Orthorhombic CdSnO3 from first principles

This crystal was modelled from CaSnO3 (Cmcm) by replacing Ca by Sr, then replacing Sr by Cd.

Method
Structure relaxed by HSE06 in our DFT code. Relaxed separately: r2SCAN (our DFT code) and the machine-learned potential SevenNet-0.

Computing times, on virtual CPUs of a shared AMD EPYC server
Method | k-points | One run
HSE06 (our DFT code) | 8×8×3 | 44 s on 4 CPUs
r2SCAN (our DFT code) | 8×8×3 | 65 s on 1 CPU
r2SCAN+rVV10 (our DFT code) | 8×8×3 | 27 s on 1 CPU
HISS (our DFT code) | 5×5×2 | 44 s on 1 CPU
SevenNet-0 | n/a | under 1 s on 1 CPU
One run is the wall time to compute the 10-atom cell from scratch, at fixed geometry with those k-points, plus any analysis of its bands, orbitals and charges, which differs between methods. Semilocal runs correct the energies, forces and stresses of HISS (our DFT code) for a coarse k-mesh, and a single run's time leaves them out.

A machine-learned potential finds that this structure, once disturbed, distorts and gains at least 57 meV per atom.

Structure
{"space_group": "Cmcm (No. 63)", "abc_angstrom": [3.092, 10.305, 7.541], "angles": [90, 90, 90], "sites": [["O", "4c", 0, 0.081, 0.25], ["O", "8f", 0, 0.3716, 0.0587], ["Cd", "4c", 0, 0.7418, 0.25], ["Sn", "4a", 0, 0, 0]]}

Cd has 8 O at 2.27 to 2.60 Å; Sn has 6 O at 2.06 to 2.08 Å.

Properties
Property | HSE06 | r2SCAN | SevenNet-0
Band gap (eV) | 2.38 | 1.38 | n/a
Formation energy (eV/atom) | −1.368 | −1.572 | −1.401
Volume per atom (Å³) | 12.01 | 12.03 | 12.59
Harmonic-mean electron mass (m_e) | n/a | 0.177 | n/a
Harmonic-mean hole mass (m_e) | n/a | 2.79 | n/a
Highest TO phonon at Γ (cm⁻¹) | 679 | 673 | 602

In HSE06 the gap is indirect. The hybrid HISS in our DFT code disagrees on the band gap, giving 3.66 eV. Local-orbital PBEsol in the program CP2K disagrees on the band gap, giving 0.23 eV.

Experiment
A sample of this composition has been made, with a cell that fits Pnma (quoted by Lebedev, 2009).

Stability
At 0 K, HSE06 finds no imaginary vibration at the zone centre, though PBEsol in our DFT code finds it unstable against strain.